Relaxed structures: NbCrN

Films of NbCrN with (100) faces were cut to different thicknesses. Each has the bulk's composition, and bare surfaces. The in-plane lattice was held at the bulk's, and all atoms relaxed.

The (100) surface of NbCrN (P4/nmm), 4.5 Å film, relaxed in PBE (VASP) (doubtful):
9
Lattice="3.0209 0 0 0 7.3739 0 0 0 16.0209" pbc="T T F"
N 1.51 6.302 6.426
Nb 1.51 0.921 6.56
Cr 1.51 4.433 6.798
N 0 1.212 8.01
Cr 0 3.195 8.01
Nb 0 6.365 8.01
Cr 1.51 4.433 9.223
Nb 1.51 0.921 9.461
N 1.51 6.302 9.595

The (100) surface of NbCrN (P4/nmm), 6.0 Å film, relaxed in PBE (VASP) (doubtful):
12
Lattice="3.0209 0 0 0 7.3739 0 0 0 17.5314" pbc="T T F"
N 1.51 6.232 6.433
Nb 1.51 0.852 6.533
Cr 1.51 4.336 6.744
N 0 1.095 7.92
Cr 0 3.105 7.953
Nb 0 6.161 8.029
Nb 1.51 1.213 9.503
Cr 1.51 4.269 9.578
N 1.51 6.278 9.611
Cr 0 3.038 10.788
Nb 0 6.522 10.999
N 0 1.142 11.098

The (100) surface of NbCrN (P4/nmm), 7.6 Å film, relaxed in PBE (VASP) (doubtful):
15
Lattice="3.0209 0 0 0 7.3739 0 0 0 19.0419" pbc="T T F"
N 1.51 6.28 6.396
Nb 1.51 0.896 6.517
Cr 1.51 4.392 6.708
N 0 1.129 7.959
Cr 0 3.157 7.999
Nb 0 6.213 8
Nb 1.51 1.31 9.521
Cr 1.51 4.372 9.521
N 1.51 6.393 9.521
Cr 0 3.157 11.043
Nb 0 6.213 11.042
N 0 1.129 11.083
Cr 1.51 4.392 12.334
Nb 1.51 0.896 12.525
N 1.51 6.28 12.646
